Relaxed structures: InAlO3

In InAlO3, every In atom was replaced by Sc, Ga, Y or Lu. Each began in the structure of InAlO3, and the atoms and the lattice relaxed within its symmetry.

InAlO3 (Cm), relaxed in r2SCAN (VASP):
{"group": "Cm", "cell": {"a": 12.015, "b": 3.092, "c": 6.404, "beta": 106.89}, "sites": [["Al", "2a", 0.1476, 0.5, 0.3148], ["Al", "2a", 0.4019, 0.5, 0.1968], ["In", "2a", 0.1407, 0, 0.8346], ["In", "2a", 0.3514, 0, 0.655], ["O", "2a", 0.023, 0.5, 0.7614], ["O", "2a", 0.1517, 0, 0.1537], ["O", "2a", 0.1679, 0, 0.5289], ["O", "2a", 0.3109, 0.5, 0.9102], ["O", "2a", 0.324, 0.5, 0.402], ["O", "2a", 0.4809, 0, 0.2426]]}

GaAlO3 (Cm), relaxed in r2SCAN (VASP):
{"group": "Cm", "cell": {"a": 12.035, "b": 2.975, "c": 5.737, "beta": 103.94}, "sites": [["Al", "2a", 0.1578, 0.5, 0.3158], ["Al", "2a", 0.4118, 0.5, 0.2076], ["Ga", "2a", 0.0943, 0, 0.7993], ["Ga", "2a", 0.3413, 0, 0.6835], ["O", "2a", 0.0041, 0.5, 0.7405], ["O", "2a", 0.1616, 0, 0.1193], ["O", "2a", 0.1719, 0, 0.5544], ["O", "2a", 0.3251, 0.5, 0.4241], ["O", "2a", 0.337, 0.5, 0.9008], ["O", "2a", 0.4951, 0, 0.2548]]}

YAlO3 (Cm), unstable to distortion according to a learned potential, relaxed in r2SCAN (VASP):
{"group": "Cm", "cell": {"a": 12.546, "b": 3.137, "c": 6.617, "beta": 108.52}, "sites": [["Al", "2a", 0.1368, 0.5, 0.3166], ["Al", "2a", 0.4024, 0.5, 0.1979], ["O", "2a", 0.031, 0.5, 0.7561], ["O", "2a", 0.1363, 0, 0.1559], ["O", "2a", 0.1691, 0, 0.5245], ["O", "2a", 0.3144, 0.5, 0.9165], ["O", "2a", 0.3281, 0.5, 0.3952], ["O", "2a", 0.4766, 0, 0.2467], ["Y", "2a", 0.1491, 0, 0.8453], ["Y", "2a", 0.3561, 0, 0.6453]]}

YAlO3 (Cm), unstable to distortion according to a learned potential, relaxed in PBE (VASP):
{"group": "Cm", "cell": {"a": 12.634, "b": 3.165, "c": 6.67, "beta": 108.39}, "sites": [["Al", "2a", 0.1368, 0.5, 0.316], ["Al", "2a", 0.4017, 0.5, 0.1958], ["O", "2a", 0.0304, 0.5, 0.7595], ["O", "2a", 0.1389, 0, 0.1569], ["O", "2a", 0.1691, 0, 0.5255], ["O", "2a", 0.3131, 0.5, 0.9156], ["O", "2a", 0.3307, 0.5, 0.3992], ["O", "2a", 0.4765, 0, 0.2438], ["Y", "2a", 0.1473, 0, 0.8438], ["Y", "2a", 0.3556, 0, 0.6441]]}

LuAlO3 (Cm), unstable to distortion according to a learned potential, relaxed in r2SCAN (VASP):
{"group": "Cm", "cell": {"a": 12.34, "b": 3.099, "c": 6.547, "beta": 107.91}, "sites": [["Al", "2a", 0.1413, 0.5, 0.3165], ["Al", "2a", 0.4001, 0.5, 0.1968], ["Lu", "2a", 0.1445, 0, 0.8386], ["Lu", "2a", 0.3534, 0, 0.6526], ["O", "2a", 0.0284, 0.5, 0.7601], ["O", "2a", 0.1471, 0, 0.1563], ["O", "2a", 0.1667, 0, 0.523], ["O", "2a", 0.3113, 0.5, 0.9107], ["O", "2a", 0.3301, 0.5, 0.4068], ["O", "2a", 0.4771, 0, 0.2386]]}

LuAlO3 (Cm), unstable to distortion according to a learned potential, relaxed in PBE (VASP):
{"group": "Cm", "cell": {"a": 12.449, "b": 3.131, "c": 6.601, "beta": 107.78}, "sites": [["Al", "2a", 0.1413, 0.5, 0.3162], ["Al", "2a", 0.3999, 0.5, 0.1952], ["Lu", "2a", 0.1428, 0, 0.8378], ["Lu", "2a", 0.3532, 0, 0.6515], ["O", "2a", 0.028, 0.5, 0.7624], ["O", "2a", 0.1482, 0, 0.1569], ["O", "2a", 0.1669, 0, 0.524], ["O", "2a", 0.3111, 0.5, 0.9101], ["O", "2a", 0.3315, 0.5, 0.4085], ["O", "2a", 0.477, 0, 0.2375]]}

ScAlO3 (Cm), held on the lattice of InAlO3, relaxed in r2SCAN (VASP):
{"group": "Cm", "cell": {"a": 12.022, "b": 3.092, "c": 6.401, "beta": 106.87}, "sites": [["Al", "2a", 0.1492, 0.5, 0.318], ["Al", "2a", 0.3984, 0.5, 0.1947], ["O", "2a", 0.0238, 0.5, 0.763], ["O", "2a", 0.1574, 0, 0.1478], ["O", "2a", 0.1684, 0, 0.5291], ["O", "2a", 0.3102, 0.5, 0.9011], ["O", "2a", 0.3302, 0.5, 0.4212], ["O", "2a", 0.4792, 0, 0.236], ["Sc", "2a", 0.1332, 0, 0.8284], ["Sc", "2a", 0.3501, 0, 0.6608]]}

ScAlO3 (Cm), held on the lattice of InAlO3, relaxed in PBE (VASP):
{"group": "Cm", "cell": {"a": 12.137, "b": 3.131, "c": 6.47, "beta": 106.92}, "sites": [["Al", "2a", 0.1498, 0.5, 0.3175], ["Al", "2a", 0.3989, 0.5, 0.1946], ["O", "2a", 0.0235, 0.5, 0.7624], ["O", "2a", 0.1568, 0, 0.1463], ["O", "2a", 0.1691, 0, 0.5309], ["O", "2a", 0.3124, 0.5, 0.9007], ["O", "2a", 0.3303, 0.5, 0.4221], ["O", "2a", 0.4795, 0, 0.2374], ["Sc", "2a", 0.1304, 0, 0.8269], ["Sc", "2a", 0.3494, 0, 0.6612]]}
